Monoclinic Sr4Pd3PtAs4 from first principles

Sr4Pd3PtAs4 was built from SrPtAs (I41md) by replacing 75% of the Pt by Pd in an ordered pattern.

Our DFT code relaxed the cell in r2SCAN, with our DFT code's soft PAW datasets, plane waves to 500 eV, Gaussian smearing of 0.1 eV. A copy was also relaxed with PBEsol (our DFT code) and the machine-learned potential MACE-MPA-0.

Computing times, on virtual CPUs of a shared AMD EPYC server
Method | k-points | One run
r2SCAN (our DFT code) | 5×5×5 | 3.8 min on 1 CPU
PBEsol (our DFT code) | 5×5×5 | 2.2 min on 1 CPU
rSCAN (VASP) | 5×5×5 | not given
MACE-MPA-0 | n/a | under 1 s on 1 CPU
One run is the wall time to compute the 12-atom cell from scratch, at fixed geometry with those k-points, plus any analysis of its bands, orbitals and charges, which differs between methods.

The density of states is a broadened average over interpolated bands, and can be 20% or more from the value at the Fermi level itself.

data_Sr4Pd3PtAs4
_symmetry_space_group_name_H-M 'C2'
_symmetry_Int_Tables_number 5
_cell_length_a 6.108
_cell_length_b 15.018
_cell_length_c 6.107
_cell_angle_alpha 90
_cell_angle_beta 90.65
_cell_angle_gamma 90
loop_
_atom_site_label
_atom_site_fract_x
_atom_site_fract_y
_atom_site_fract_z
As1 0.2483 0.1682 0.7477
As2 0 0.4175 0
As3 0 0.9189 0.5
Sr1 0.2501 0.2495 0.2491
Sr2 0 0.0003 0
Sr3 0 0.5001 0.5
Pd1 0.2502 0.3344 0.7484
Pd2 0 0.5837 0
Pt1 0 0.0832 0.5

At 0 K, r2SCAN finds no imaginary vibration at the zone centre.

Formation energy (eV/atom): r2SCAN gives −1.113, PBEsol gives −0.987, MACE-MPA-0 gives −0.983
Volume per atom (Å³): r2SCAN gives 23.34, PBEsol gives 22.70, MACE-MPA-0 gives 23.99
Bulk modulus (GPa): PBEsol gives 79, MACE-MPA-0 gives 62
Density of states within 0.4 eV of E_F (states/eV per atom): r2SCAN gives 0.41, PBEsol gives 0.42
Shear modulus (GPa): PBEsol gives 34, MACE-MPA-0 gives 27
Debye temperature from elasticity (K): PBEsol gives 257, MACE-MPA-0 gives 230

It has no band gap in r2SCAN, and the states at the Fermi level are mainly As p and Pd d.